Relaxed structures: Sr2RuTaO6

A uniaxial stress strained Sr2RuTaO6 along [110]. Positive strain is tensile. Indices refer to the conventional cell of the ordered crystal (P4/mmm). The atoms and the rest of the lattice relaxed, so that the only stress is the imposed one.

Sr2RuTaO6 (P4/mmm), spin-polarized, unstable to distortion according to a learned potential, relaxed in PBEsol (Quantum ESPRESSO):
{"group": "P4/mmm", "cell": {"a": 3.976, "c": 7.895}, "sites": [["O", "2e", 0, 0.5, 0.5], ["O", "2f", 0, 0.5, 0], ["O", "2g", 0, 0, 0.2546], ["Ru", "1a", 0, 0, 0], ["Sr", "2h", 0.5, 0.5, 0.2223], ["Ta", "1b", 0, 0, 0.5]]}

Sr2RuTaO6 (P4/mmm), +0.75% uniaxial strain along [110], spin-polarized, relaxed in PBEsol (Quantum ESPRESSO):
{"group": "Cmmm", "cell": {"a": 5.6, "b": 5.665, "c": 7.89}, "sites": [["O", "4e", 0.25, 0.25, 0], ["O", "4f", 0.25, 0.25, 0.5], ["O", "4k", 0, 0, 0.2546], ["Ru", "2a", 0, 0, 0], ["Sr", "4l", 0, 0.5, 0.2223], ["Ta", "2d", 0, 0, 0.5]]}

Sr2RuTaO6 (P4/mmm), +1.5% uniaxial strain along [110], spin-polarized, relaxed in PBEsol (Quantum ESPRESSO):
{"group": "Cmmm", "cell": {"a": 5.577, "b": 5.707, "c": 7.885}, "sites": [["O", "4e", 0.25, 0.25, 0], ["O", "4f", 0.25, 0.25, 0.5], ["O", "4k", 0, 0, 0.2546], ["Ru", "2a", 0, 0, 0], ["Sr", "4l", 0, 0.5, 0.2223], ["Ta", "2d", 0, 0, 0.5]]}

Sr2RuTaO6 (P4/mmm), +2.25% uniaxial strain along [110], spin-polarized, relaxed in PBEsol (Quantum ESPRESSO):
{"group": "Cmmm", "cell": {"a": 5.556, "b": 5.749, "c": 7.879}, "sites": [["O", "4e", 0.25, 0.25, 0], ["O", "4f", 0.25, 0.25, 0.5], ["O", "4k", 0, 0, 0.2546], ["Ru", "2a", 0, 0, 0], ["Sr", "4l", 0, 0.5, 0.2224], ["Ta", "2d", 0, 0, 0.5]]}

Sr2RuTaO6 (P4/mmm), +2.25% uniaxial strain along [110], other dimensions held, spin-polarized, relaxed in PBEsol (Quantum ESPRESSO):
{"group": "Cmmm", "cell": {"a": 5.623, "b": 5.749, "c": 7.895}, "sites": [["O", "4e", 0.25, 0.25, 0], ["O", "4f", 0.25, 0.25, 0.5], ["O", "4k", 0, 0, 0.2549], ["Ru", "2a", 0, 0, 0], ["Sr", "4l", 0, 0.5, 0.2219], ["Ta", "2d", 0, 0, 0.5]]}
